Trigonal AcTlSe2 from first principles

The starting structure is a calculated one from the Alexandria database (agm003613824).

HSE06: hybrid DFT (our DFT code), gave the structure
r2SCAN: meta-GGA DFT (our DFT code), relaxed for itself
MACE-MPA-0: machine-learned potential, relaxed for itself
PBEsol: plane-wave DFT (our DFT code), relaxed for itself

Computing times, on virtual CPUs of a shared Intel Xeon server
Method | k-points | One run
HSE06 (our DFT code) | 7×7×7 | 78 s on 8 CPUs
HSE06 (VASP) | 4×4×4 | not given
PBEsol (our DFT code) | 7×7×7 | 61 s on 1 CPU
r2SCAN (our DFT code) | 7×7×7 | 1.7 min on 1 CPU
r2SCAN (our DFT code, second run) | 7×7×7 | 53 s on 1 CPU
MACE-MPA-0 | n/a | under 1 s on 1 CPU
One run is the wall time to compute the 4-atom cell from scratch, at fixed geometry with those k-points, plus any analysis of its bands, orbitals and charges, which differs between methods. Semilocal runs correct the energies, forces and stresses of HSE06 (VASP) for a coarse k-mesh, and a single run's time leaves them out.

Spin-orbit coupling is left out of the properties listed below, though the crystal holds Ac and Tl.

The crystal is trigonal (R-3m). Its primitive cell in POSCAR format:
AcTlSe2
1.0
4.5605 0 0
-2.2802 -3.9495 0
0 2.633 -7.6987
Se Tl Ac
2 1 1
Direct
0.7609 0.5218 0.2827
0.2391 0.4782 0.7173
0 0 0
0.5 0 0.5

Ac has 6 Se at 3.12 Å; Tl has 6 Se at 3.42 Å.

Property | HSE06 | r2SCAN | MACE-MPA-0 | PBEsol
Band gap (eV) | 2.50 | 2.28 | n/a | 1.64
Formation energy (eV/atom) | −1.612 | −1.664 | −1.454 | −1.375
Volume per atom (Å³) | 34.67 | 34.60 | 35.24 | 32.90
Bulk modulus (GPa) | n/a | n/a | 33 | 38
Harmonic-mean hole mass (m_e) | n/a | 0.35 | n/a | 0.29
Shear modulus (GPa) | n/a | n/a | 17 | 19
Debye temperature from elasticity (K) | n/a | n/a | 159 | 165
Highest TO phonon at Γ (cm⁻¹) | n/a | n/a | 133 | 138

In HSE06 the gap is direct; the valence edge is mainly Se p and Tl s; the conduction edge is mainly Tl p and Se s.

At 0 K, PBEsol finds no imaginary vibration at the zone centre.